Relaxed structures: CdZn3O4

In CdZn3O4, one Cd atom in 4 was replaced by In or La. All runs used one cell of 32 atoms, in which the atoms and the lattice relaxed.

In substituting for Cd in CdZn3O4 (P-4m2), 1 in 4, relaxed in PBE (VASP):
{"group": "I-4m2", "cell": {"a": 6.725, "c": 19.076}, "sites": [["Cd", "2b", 0, 0, 0.5], ["Cd", "4f", 0, 0.5, 0.5009], ["In", "2a", 0, 0, 0], ["O", "8i", 0, 0.2397, 0.0724], ["O", "8i", 0, 0.2481, 0.8075], ["O", "8i", 0, 0.2499, 0.5762], ["O", "8i", 0, 0.2527, 0.3094], ["Zn", "2c", 0, 0.5, 0.25], ["Zn", "2d", 0, 0.5, 0.75], ["Zn", "4e", 0, 0, 0.2516], ["Zn", "16j", 0.2482, 0.2515, 0.6339]]}

La substituting for Cd in CdZn3O4 (P-4m2), 1 in 4, relaxed in PBE (VASP):
{"group": "I-4m2", "cell": {"a": 6.777, "c": 19.16}, "sites": [["Cd", "2b", 0, 0, 0.5], ["Cd", "4f", 0, 0.5, 0.0008], ["La", "2a", 0, 0, 0], ["O", "8i", 0, 0.2483, 0.3065], ["O", "8i", 0, 0.2509, 0.8084], ["O", "8i", 0, 0.2518, 0.5757], ["O", "8i", 0, 0.2538, 0.0785], ["Zn", "2c", 0, 0.5, 0.25], ["Zn", "2d", 0, 0.5, 0.75], ["Zn", "4e", 0, 0, 0.2479], ["Zn", "16j", 0.244, 0.2467, 0.6359]]}
